Crystal record: Hf3NbC2Si2 (P-3m1)

Hf3NbC2Si2 was derived from Hf3NbC2Si2 (P3m1; itself made from Ti3NbAl2C2 by substitution) by rearranging the Nb and Hf atoms into a pattern of space group P-3m1.

VASP relaxed the cell in r2SCAN, with PBE PAW potentials (C, Si, Nb_sv, Hf_pv), a 520 eV cutoff, Gaussian smearing of 0.1 eV. A copy was also relaxed with PBEsol (GPAW) and the machine-learned potential PET-MAD-S 1.6.

Computing times, on virtual CPUs of a shared Intel Xeon server
Method | k-points | One run
r2SCAN (VASP) | 10×10×1 | not given
PBEsol (GPAW) | 10×10×1 | 2.1 min on 4 CPUs
PET-MAD-S 1.6 | n/a | under 1 s on 1 CPU
PBEsol+DMFT (w2dynamics) | 12×12×2 | not given
One run is the wall time to compute the 16-atom cell from scratch, at fixed geometry with those k-points, plus any analysis of its bands, orbitals and charges, which differs between methods. DMFT's k-points and times are for primitive cells, which can have fewer atoms, and one run covers its bands and all the iterations of its loop.

The formation energy's elemental references include diamond-cubic C. Optical values are for the mean permittivity over polarisations, from direct transitions, broadened by 0.1 eV or more, and lack excitons, local fields and phonons. They have a k-mesh of their own (14×14×2), which can leave them a few per cent off. Free electrons have Gaussian fillings of 0.2 eV here, and an assumed damping of 0.1 eV. In tests on known metals, the reflectance of orange or red light was typically 5 points off, but up to 30 in coloured ones such as copper and gold.

{"space_group": "P-3m1 (No. 164)", "abc_angstrom": [3.235, 3.235, 26.448], "angles": [90, 90, 120], "sites": [["C", "2c", 0, 0, 0.2532], ["C", "1a", 0, 0, 0], ["C", "1b", 0, 0, 0.5], ["Si", "2d", 0.3333, 0.6667, 0.1267], ["Si", "2d", 0.6667, 0.3333, 0.3736], ["Nb", "2d", 0.3333, 0.6667, 0.2994], ["Hf", "2d", 0.6667, 0.3333, 0.2053], ["Hf", "2d", 0.6667, 0.3333, 0.0482], ["Hf", "2d", 0.3333, 0.6667, 0.4517]]}

Property | r2SCAN | PBEsol | PET-MAD-S 1.6
Formation energy (eV/atom) | −0.821 | −0.800 | −0.807
Volume per atom (Å³) | 14.98 | 14.77 | 15.05
Reflectance at 589 nm (%) | 47.7 | 46.6 | n/a
Refractive index at 589 nm | 3.39 | 3.27 | n/a

It has no band gap in r2SCAN, and the states at the Fermi level are mainly Hf d and Nb d. Dynamical mean-field theory (PBEsol+DMFT in w2dynamics; U = 3 eV and J = 0.48 eV on Nb d) describes the paramagnet at 600 K. Such results depend on U and J. The paramagnet is a Fermi liquid. It has a mass enhancement of 1.0 and no large unscreened d moment.

At 0 K, PET-MAD-S 1.6 finds it unstable, with imaginary vibration in a supercell of 64 atoms (down to 159i cm⁻¹). In r2SCAN another ordering, of space group P-3m1, lies 6 meV/atom lower.